Relaxed structures: RhNiCu2

One point defect at a time was put into RhNiCu2: Ni vacancy; Rh vacancy. The perfect cell has 36 atoms. Its lattice was held, and the atoms relaxed.

RhNiCu2 (R-3m), spin-polarized, relaxed in PBEsol:
{"group": "R-3m", "cell": {"a": 2.571, "c": 24.744}, "sites": [["Cu", "6c", 0, 0, 0.2535], ["Ni", "3a", 0, 0, 0], ["Rh", "3b", 0, 0, 0.5]]}

A neutral Ni vacancy in RhNiCu2 (R-3m), 36-atom cell, spin-polarized, relaxed in PBEsol:
{"group": "C2/m", "cell": {"a": 13.36, "b": 7.713, "c": 8.38, "beta": 100.2}, "sites": [["Cu", "4i", 0.0825, 0.5, 0.2407], ["Cu", "4i", 0.0841, 0, 0.7641], ["Cu", "4i", 0.2484, 0, 0.2384], ["Cu", "8j", 0.0805, 0.1649, 0.2336], ["Cu", "8j", 0.0842, 0.3325, 0.7612], ["Cu", "8j", 0.2489, 0.3341, 0.2413], ["Ni", "4g", 0, 0.3377, 0], ["Ni", "4i", 0.1667, 0.5, 0.0007], ["Ni", "8j", 0.1687, 0.1687, 0.9995], ["Rh", "2d", 0, 0.5, 0.5], ["Rh", "4h", 0, 0.1666, 0.5], ["Rh", "4i", 0.1658, 0, 0.4951], ["Rh", "8j", 0.1665, 0.333, 0.5003]]}

A neutral Ni vacancy in RhNiCu2 (R-3m), 36-atom cell, spin-polarized, relaxed in r2SCAN (doubtful):
{"group": "C2/m", "cell": {"a": 13.423, "b": 7.75, "c": 8.419, "beta": 100.2}, "sites": [["Cu", "4i", 0.0828, 0.5, 0.2417], ["Cu", "4i", 0.0843, 0, 0.7642], ["Cu", "4i", 0.2486, 0, 0.2382], ["Cu", "8j", 0.0806, 0.1654, 0.2332], ["Cu", "8j", 0.0841, 0.3325, 0.7611], ["Cu", "8j", 0.2489, 0.3345, 0.2423], ["Ni", "4g", 0, 0.3406, 0], ["Ni", "4i", 0.1667, 0.5, 0.0014], ["Ni", "8j", 0.1701, 0.1702, 0.9994], ["Rh", "2d", 0, 0.5, 0.5], ["Rh", "4h", 0, 0.1665, 0.5], ["Rh", "4i", 0.1656, 0, 0.4941], ["Rh", "8j", 0.1665, 0.333, 0.5008]]}

A neutral Rh vacancy in RhNiCu2 (R-3m), 36-atom cell, spin-polarized, relaxed in PBEsol:
{"group": "C2/m", "cell": {"a": 13.36, "b": 7.713, "c": 8.38, "beta": 100.2}, "sites": [["Cu", "4i", 0.081, 0, 0.2434], ["Cu", "4i", 0.0844, 0.5, 0.7603], ["Cu", "4i", 0.2496, 0.5, 0.2402], ["Cu", "8j", 0.0818, 0.3321, 0.2404], ["Cu", "8j", 0.0831, 0.1642, 0.7562], ["Cu", "8j", 0.2488, 0.1666, 0.2392], ["Ni", "2b", 0, 0.5, 0], ["Ni", "4g", 0, 0.1656, 0], ["Ni", "4i", 0.1657, 0, 0.9989], ["Ni", "8j", 0.1663, 0.3328, 0.9996], ["Rh", "4h", 0, 0.3303, 0.5], ["Rh", "4i", 0.1667, 0.5, 0.5006], ["Rh", "8j", 0.1651, 0.1652, 0.4998]]}
